Cubic AuInAl from first principles

AuInAl was derived from AuGaAl (F-43m; itself made from AuGa2 by substitution) by replacing Ga by In.

We optimised the atoms and lattice with plane-wave PBE in VASP, keeping the symmetry. For comparison we relaxed it with the machine-learned potential SevenNet-l3i5.

Computing times, on virtual CPUs of a shared server
Method | k-points | One run
PBE (VASP) | 11×11×11 | 56 s on 1 CPU
SevenNet-l3i5 | n/a | under 1 s on 1 CPU
One run is the wall time to compute the 3-atom cell from scratch, at fixed geometry with those k-points, plus any analysis of its bands, orbitals and charges, which differs between methods.

The density of states is a broadened average over interpolated bands, and can be 20% or more from the value at the Fermi level itself. The Fermi velocity is from interpolated bands, which at times puts it 10 to 20% too low.

The crystal is cubic (F-43m). Its primitive cell in JSON:
{"lattice_angstrom": [[0.0, 3.1862, 3.1862], [3.1862, 0.0, 3.1862], [3.1862, 3.1862, 0.0]], "species": ["Al", "In", "Au"], "fractional": [[0.75, 0.75, 0.75], [0.25, 0.25, 0.25], [0.0, 0.0, 0.0]]}

At 0 K, PBE finds no imaginary vibration at the zone centre.

Property | Method and value
Formation energy (eV/atom) | PBE gives −0.249, SevenNet-l3i5 gives −0.272
Volume per atom (Å³) | PBE gives 21.56, SevenNet-l3i5 gives 21.82
Bulk modulus (GPa) | PBE gives 77, SevenNet-l3i5 gives 83
Density of states at E_F (states/eV per atom) | PBE gives 0.31
Shear modulus (GPa) | PBE gives 23, SevenNet-l3i5 gives 10
Debye temperature from elasticity (K) | PBE gives 197, SevenNet-l3i5 gives 130
Highest phonon at Γ (cm⁻¹) | PBE gives 179, SevenNet-l3i5 gives 148
Mean Fermi velocity (10⁵ m/s) | PBE gives 11.6

It has no band gap in PBE.